Relaxed structures: Mg3HfCo8

In Mg3HfCo8, every Co atom was replaced by Rh or Ir. Each began in the structure of Mg3HfCo8, and the atoms and the lattice relaxed within its symmetry.

Mg3HfIr8 (P3m1), held on the lattice of Mg3HfCo8, relaxed in PBEsol:
{"group": "P3m1", "cell": {"a": 4.754, "c": 7.788}, "sites": [["Hf", "1b", "1/3", "2/3", 0.8573], ["Ir", "1c", "2/3", "1/3", 0.4295], ["Ir", "1c", "2/3", "1/3", 0.9308], ["Ir", "3d", 0.0094, 0.5047, 0.1802], ["Ir", "3d", 0.3234, 0.1617, 0.6786], ["Mg", "1a", 0, 0, 0.0032], ["Mg", "1a", 0, 0, 0.362], ["Mg", "1b", "1/3", "2/3", 0.4885]]}
